Relaxed structures: SrCaSn

One point defect at a time was put into SrCaSn: Sn vacancy (next to 6 Ca and 3 Sr); Sr interstitial. The perfect cell has 27 atoms. Its lattice was held, and the atoms relaxed.

SrCaSn (P31m), relaxed in r2SCAN (VASP):
{"group": "P31m", "cell": {"a": 8.49, "c": 5.073}, "sites": [["Ca", "3c", 0, 0.7461, 0.4999], ["Sn", "1a", 0, 0, 0.9998], ["Sn", "2b", "1/3", "2/3", 0.5004], ["Sr", "3c", 0, 0.4211, 0.9999]]}

SrCaSn (P31m), relaxed in PBEsol (VASP):
{"group": "P31m", "cell": {"a": 8.39, "c": 5.013}, "sites": [["Ca", "3c", 0, 0.2524, 0.5001], ["Sn", "1a", 0, 0, 0.0004], ["Sn", "2b", "1/3", "2/3", 0.4997], ["Sr", "3c", 0, 0.5778, 0]]}

A neutral Sn vacancy (next to 6 Ca and 3 Sr) in SrCaSn (P31m), 27-atom cell, spin-polarized, relaxed in r2SCAN (VASP):
{"group": "R3m", "cell": {"a": 14.706, "c": 15.219}, "sites": [["Ca", "9b", 0.0842, 0.1685, 0.4991], ["Ca", "9b", 0.0863, 0.1725, 0.8373], ["Ca", "9b", 0.0871, 0.1742, 0.1637], ["Sn", "3a", 0, 0, 0.3291], ["Sn", "3a", 0, 0, 0.6699], ["Sn", "18c", 0.0005, 0.335, 0.1668], ["Sr", "9b", 0.1916, 0.3832, 0.6675], ["Sr", "9b", 0.1934, 0.3868, 0.9981], ["Sr", "9b", 0.1935, 0.387, 0.3345]]}

A neutral Sn vacancy (next to 6 Ca and 3 Sr) in SrCaSn (P31m), 27-atom cell, spin-polarized, relaxed in PBEsol (VASP) (doubtful):
{"group": "R3m", "cell": {"a": 14.532, "c": 15.04}, "sites": [["Ca", "9b", 0.0834, 0.1669, 0.4986], ["Ca", "9b", 0.0848, 0.1696, 0.8381], ["Ca", "9b", 0.086, 0.172, 0.1636], ["Sn", "3a", 0, 0, 0.3287], ["Sn", "3a", 0, 0, 0.6699], ["Sn", "18c", 0.0004, 0.3345, 0.1669], ["Sr", "9b", 0.1881, 0.3761, 0.6672], ["Sr", "9b", 0.1932, 0.3864, 0.3342], ["Sr", "9b", 0.1947, 0.3894, 0.9983]]}

A neutral Sr interstitial in SrCaSn (P31m), 27-atom cell, relaxed in r2SCAN (VASP):
28
Lattice="8.4905 0 5.073 -4.2452 7.353 5.073 -4.2452 -7.353 5.073" pbc="T T T"
Ca 1.007 1.795 2.553
Sn -0.069 -0.187 5.044
Sr -1.842 2.888 5.043
Sr -1.903 -3.205 5.06
Sr 3.45 -0.091 5.074
Ca -3.333 5.477 7.41
Ca 6.243 -0.07 7.541
Sn -4.169 2.377 7.506
Sn -0.275 4.614 7.477
Ca 2.922 -5.248 7.629
Sn -0.089 -5.024 7.646
Sn 4.204 -2.532 7.617
Ca -2.192 -0.119 7.645
Ca 0.991 1.718 7.594
Sn -4.307 -2.487 7.702
Ca 1 -1.973 7.669
Sn 4.101 2.399 7.682
Sr -1.995 3.162 9.796
Sn 4.156 -7.207 10.132
Sr -1.853 -3.264 10.122
Sr 3.572 -0.137 10.125
Sr -4.839 -0.096 10.244
Sn -0.071 0.006 10.254
Sr 2.254 3.924 10.253
Sr 2.298 -4.184 10.583
Sr -2.272 -0.686 12.802
Ca 1.514 1.507 12.762
Ca 1.008 -1.91 12.896

A neutral Sr interstitial in SrCaSn (P31m), 27-atom cell, relaxed in PBEsol (VASP):
28
Lattice="8.3899 0 5.0133 -4.1949 7.2658 5.0133 -4.1949 -7.2658 5.0133" pbc="T T T"
Ca 0.986 1.771 2.533
Sr -1.883 -3.176 5.001
Sn -0.062 -0.203 4.984
Sr 3.41 -0.091 5.019
Sr -1.817 2.844 4.97
Ca -3.303 5.428 7.298
Sn -4.101 2.358 7.404
Sn -0.284 4.551 7.376
Ca 2.895 -5.188 7.528
Sn 4.166 -2.499 7.528
Ca 6.177 -0.06 7.457
Ca 0.973 1.686 7.505
Sn -0.091 -4.974 7.56
Sn -4.257 -2.451 7.62
Ca 0.987 -1.946 7.591
Ca -2.153 -0.117 7.559
Sn 4.046 2.368 7.598
Sr -1.988 3.157 9.691
Sn 4.091 -7.091 10.006
Sr -1.828 -3.228 10.005
Sr 3.534 -0.142 10.005
Sr -4.771 -0.089 10.124
Sn -0.075 0.012 10.141
Sr 2.218 3.868 10.132
Sr 2.262 -4.117 10.452
Ca 1.52 1.464 12.607
Sr -2.244 -0.696 12.652
Ca 0.992 -1.892 12.764
